Relaxed structures: Sr3Ca3SnS8

A uniaxial stress strained Sr3Ca3SnS8 along [11-20]. Positive strain is tensile. Indices refer to the conventional cell of the ordered crystal (R-3m). On the cubic axes of the simpler crystal in which Ca and Sr aren't told apart, [11-20] is of the type <110>. The atoms and the rest of the lattice relaxed, so that the only stress is the imposed one.

Sr3Ca3SnS8 (R-3m), relaxed in r2SCAN+D3(BJ)-ATM:
{"group": "R-3m", "cell": {"a": 8.131, "c": 20.396}, "sites": [["Ca", "9e", 0, 0.5, 0], ["S", "6c", 0, 0, 0.2546], ["S", "18h", 0.0266, 0.5133, 0.7388], ["Sn", "3a", 0, 0, 0], ["Sr", "9d", 0, 0.5, 0.5]]}

Sr3Ca3SnS8 (R-3m), -3% uniaxial strain along [11-20], relaxed in r2SCAN:
{"group": "C2/m", "cell": {"a": 14.253, "b": 7.927, "c": 8.398, "beta": 124.92}, "sites": [["Ca", "2b", 0, 0.5, 0], ["Ca", "4e", 0.25, 0.25, 0], ["S", "4i", 0.2242, 0, 0.2148], ["S", "4i", 0.2467, 0.5, 0.2372], ["S", "8j", 0.0042, 0.2317, 0.7837], ["Sn", "2a", 0, 0, 0], ["Sr", "2c", 0, 0, 0.5], ["Sr", "4f", 0.25, 0.25, 0.5]]}

Sr3Ca3SnS8 (R-3m), -3% uniaxial strain along [11-20], relaxed in PBEsol:
{"group": "C2/m", "cell": {"a": 14.113, "b": 7.848, "c": 8.32, "beta": 124.97}, "sites": [["Ca", "2b", 0, 0.5, 0], ["Ca", "4e", 0.25, 0.25, 0], ["S", "4i", 0.2255, 0, 0.2162], ["S", "4i", 0.2466, 0.5, 0.2372], ["S", "8j", 0.0042, 0.2329, 0.7824], ["Sn", "2a", 0, 0, 0], ["Sr", "2c", 0, 0, 0.5], ["Sr", "4f", 0.25, 0.25, 0.5]]}

Sr3Ca3SnS8 (R-3m), -3% uniaxial strain along [11-20], relaxed in r2SCAN+D3(BJ)-ATM:
{"group": "C2/m", "cell": {"a": 14.18, "b": 7.887, "c": 8.364, "beta": 124.93}, "sites": [["Ca", "2b", 0, 0.5, 0], ["Ca", "4e", 0.25, 0.25, 0], ["S", "4i", 0.225, 0, 0.2156], ["S", "4i", 0.2465, 0.5, 0.237], ["S", "8j", 0.0043, 0.2325, 0.7831], ["Sn", "2a", 0, 0, 0], ["Sr", "2c", 0, 0, 0.5], ["Sr", "4f", 0.25, 0.25, 0.5]]}

Sr3Ca3SnS8 (R-3m), -1.5% uniaxial strain along [11-20], relaxed in r2SCAN:
{"group": "C2/m", "cell": {"a": 14.204, "b": 8.05, "c": 8.348, "beta": 124.77}, "sites": [["Ca", "2b", 0, 0.5, 0], ["Ca", "4e", 0.25, 0.25, 0], ["S", "4i", 0.2244, 0, 0.2152], ["S", "4i", 0.2461, 0.5, 0.2368], ["S", "8j", 0.0043, 0.2304, 0.7841], ["Sn", "2a", 0, 0, 0], ["Sr", "2c", 0, 0, 0.5], ["Sr", "4f", 0.25, 0.25, 0.5]]}

Sr3Ca3SnS8 (R-3m), -1.5% uniaxial strain along [11-20], relaxed in PBEsol:
{"group": "C2/m", "cell": {"a": 14.063, "b": 7.97, "c": 8.266, "beta": 124.81}, "sites": [["Ca", "2b", 0, 0.5, 0], ["Ca", "4e", 0.25, 0.25, 0], ["S", "4i", 0.2257, 0, 0.2165], ["S", "4i", 0.246, 0.5, 0.2369], ["S", "8j", 0.0044, 0.2317, 0.7828], ["Sn", "2a", 0, 0, 0], ["Sr", "2c", 0, 0, 0.5], ["Sr", "4f", 0.25, 0.25, 0.5]]}

Sr3Ca3SnS8 (R-3m), -1.5% uniaxial strain along [11-20], relaxed in r2SCAN+D3(BJ)-ATM:
{"group": "C2/m", "cell": {"a": 14.131, "b": 8.009, "c": 8.312, "beta": 124.77}, "sites": [["Ca", "2b", 0, 0.5, 0], ["Ca", "4e", 0.25, 0.25, 0], ["S", "4i", 0.2252, 0, 0.2159], ["S", "4i", 0.246, 0.5, 0.2367], ["S", "8j", 0.0044, 0.2312, 0.7834], ["Sn", "2a", 0, 0, 0], ["Sr", "2c", 0, 0, 0.5], ["Sr", "4f", 0.25, 0.25, 0.5]]}

Sr3Ca3SnS8 (R-3m), +1.5% uniaxial strain along [11-20], relaxed in r2SCAN:
{"group": "C2/m", "cell": {"a": 14.106, "b": 8.295, "c": 8.255, "beta": 124.52}, "sites": [["Ca", "2b", 0, 0.5, 0], ["Ca", "4e", 0.25, 0.25, 0], ["S", "4i", 0.2249, 0, 0.216], ["S", "4i", 0.2449, 0.5, 0.2361], ["S", "8j", 0.0047, 0.2279, 0.7846], ["Sn", "2a", 0, 0, 0], ["Sr", "2c", 0, 0, 0.5], ["Sr", "4f", 0.25, 0.25, 0.5]]}

Sr3Ca3SnS8 (R-3m), +1.5% uniaxial strain along [11-20], relaxed in PBEsol:
{"group": "C2/m", "cell": {"a": 13.964, "b": 8.212, "c": 8.166, "beta": 124.51}, "sites": [["Ca", "2b", 0, 0.5, 0], ["Ca", "4e", 0.25, 0.25, 0], ["S", "4i", 0.2262, 0, 0.2172], ["S", "4i", 0.245, 0.5, 0.2362], ["S", "8j", 0.0047, 0.2293, 0.7834], ["Sn", "2a", 0, 0, 0], ["Sr", "2c", 0, 0, 0.5], ["Sr", "4f", 0.25, 0.25, 0.5]]}

Sr3Ca3SnS8 (R-3m), +1.5% uniaxial strain along [11-20], relaxed in r2SCAN+D3(BJ)-ATM:
{"group": "C2/m", "cell": {"a": 14.034, "b": 8.253, "c": 8.214, "beta": 124.49}, "sites": [["Ca", "2b", 0, 0.5, 0], ["Ca", "4e", 0.25, 0.25, 0], ["S", "4i", 0.2256, 0, 0.2167], ["S", "4i", 0.2449, 0.5, 0.236], ["S", "8j", 0.0047, 0.2288, 0.7839], ["Sn", "2a", 0, 0, 0], ["Sr", "2c", 0, 0, 0.5], ["Sr", "4f", 0.25, 0.25, 0.5]]}

Sr3Ca3SnS8 (R-3m), +3% uniaxial strain along [11-20], relaxed in r2SCAN:
{"group": "C2/m", "cell": {"a": 14.057, "b": 8.418, "c": 8.213, "beta": 124.41}, "sites": [["Ca", "2b", 0, 0.5, 0], ["Ca", "4e", 0.25, 0.25, 0], ["S", "4i", 0.2251, 0, 0.2164], ["S", "4i", 0.2443, 0.5, 0.2358], ["S", "8j", 0.0049, 0.2267, 0.7848], ["Sn", "2a", 0, 0, 0], ["Sr", "2c", 0, 0, 0.5], ["Sr", "4f", 0.25, 0.25, 0.5]]}

Sr3Ca3SnS8 (R-3m), +3% uniaxial strain along [11-20], relaxed in PBEsol:
{"group": "C2/m", "cell": {"a": 13.915, "b": 8.334, "c": 8.12, "beta": 124.38}, "sites": [["Ca", "2b", 0, 0.5, 0], ["Ca", "4e", 0.25, 0.25, 0], ["S", "4i", 0.2263, 0, 0.2176], ["S", "4i", 0.2444, 0.5, 0.2359], ["S", "8j", 0.0049, 0.2281, 0.7837], ["Sn", "2a", 0, 0, 0], ["Sr", "2c", 0, 0, 0.5], ["Sr", "4f", 0.25, 0.25, 0.5]]}

Sr3Ca3SnS8 (R-3m), +3% uniaxial strain along [11-20], relaxed in r2SCAN+D3(BJ)-ATM:
{"group": "C2/m", "cell": {"a": 13.986, "b": 8.375, "c": 8.17, "beta": 124.37}, "sites": [["Ca", "2b", 0, 0.5, 0], ["Ca", "4e", 0.25, 0.25, 0], ["S", "4i", 0.2258, 0, 0.217], ["S", "4i", 0.2443, 0.5, 0.2357], ["S", "8j", 0.0049, 0.2276, 0.7841], ["Sn", "2a", 0, 0, 0], ["Sr", "2c", 0, 0, 0.5], ["Sr", "4f", 0.25, 0.25, 0.5]]}

Sr3Ca3SnS8 (R-3m), +3% uniaxial strain along [11-20], other dimensions held, relaxed in r2SCAN:
{"group": "C2/m", "cell": {"a": 14.155, "b": 8.418, "c": 8.301, "beta": 124.64}, "sites": [["Ca", "2b", 0, 0.5, 0], ["Ca", "4e", 0.25, 0.25, 0], ["S", "4i", 0.2245, 0, 0.216], ["S", "4i", 0.2445, 0.5, 0.2361], ["S", "8j", 0.0048, 0.226, 0.7857], ["Sn", "2a", 0, 0, 0], ["Sr", "2c", 0, 0, 0.5], ["Sr", "4f", 0.25, 0.25, 0.5]]}

Sr3Ca3SnS8 (R-3m), +3% uniaxial strain along [11-20], other dimensions held, relaxed in PBEsol:
{"group": "C2/m", "cell": {"a": 14.014, "b": 8.334, "c": 8.215, "beta": 124.66}, "sites": [["Ca", "2b", 0, 0.5, 0], ["Ca", "4e", 0.25, 0.25, 0], ["S", "4i", 0.2258, 0, 0.2172], ["S", "4i", 0.2447, 0.5, 0.2363], ["S", "8j", 0.0048, 0.2273, 0.7847], ["Sn", "2a", 0, 0, 0], ["Sr", "2c", 0, 0, 0.5], ["Sr", "4f", 0.25, 0.25, 0.5]]}

Sr3Ca3SnS8 (R-3m), +3% uniaxial strain along [11-20], other dimensions held, relaxed in r2SCAN+D3(BJ)-ATM:
{"group": "C2/m", "cell": {"a": 14.083, "b": 8.375, "c": 8.262, "beta": 124.62}, "sites": [["Ca", "2b", 0, 0.5, 0], ["Ca", "4e", 0.25, 0.25, 0], ["S", "4i", 0.2253, 0, 0.2166], ["S", "4i", 0.2446, 0.5, 0.236], ["S", "8j", 0.0048, 0.2269, 0.7851], ["Sn", "2a", 0, 0, 0], ["Sr", "2c", 0, 0, 0.5], ["Sr", "4f", 0.25, 0.25, 0.5]]}
